Relaxed structures: Ta3Ga2

The amount of Si in Ta3Ga2 was varied, by putting it in place of one Ga atom in cells of 20 and 10 atoms. In each cell the atoms and the lattice relaxed.

Si substituting for Ga in Ta3Ga2 (P4/mbm), 12.5% Si, relaxed in PBE (VASP):
{"group": "Imm2", "cell": {"a": 7.038, "b": 9.698, "c": 9.748}, "sites": [["Ga", "2a", 0, 0, 0.1233], ["Ga", "2a", 0, 0, 0.3765], ["Ga", "2b", 0, 0.5, 0.8765], ["Ga", "4d", 0, 0.1257, 0.7514], ["Ga", "4d", 0, 0.3724, 0.2499], ["Si", "2b", 0, 0.5, 0.6245], ["Ta", "4c", 0.2466, 0.5, 0.4284], ["Ta", "4c", 0.25, 0.5, 0.0748], ["Ta", "4d", 0, 0.2504, 0.9998], ["Ta", "4d", 0, 0.2522, 0.5017], ["Ta", "8e", 0.2473, 0.3275, 0.7468]]}

Si substituting for Ga in Ta3Ga2 (P4/mbm), 25% Si, relaxed in PBE (VASP):
10
Lattice="0 0 3.516 6.8555 0.0369 0 0.0369 6.8555 0" pbc="T T T"
Ga 4.3 0.89 0
Ga 0.894 2.57 0
Ta 3.445 3.468 0
Ga 6.016 4.34 0
Si 2.596 6.005 0
Ta 0.059 6.854 0
Ta 2.226 1.135 1.758
Ta 5.668 2.258 1.758
Ta 1.268 4.677 1.758
Ta 4.581 5.673 1.758
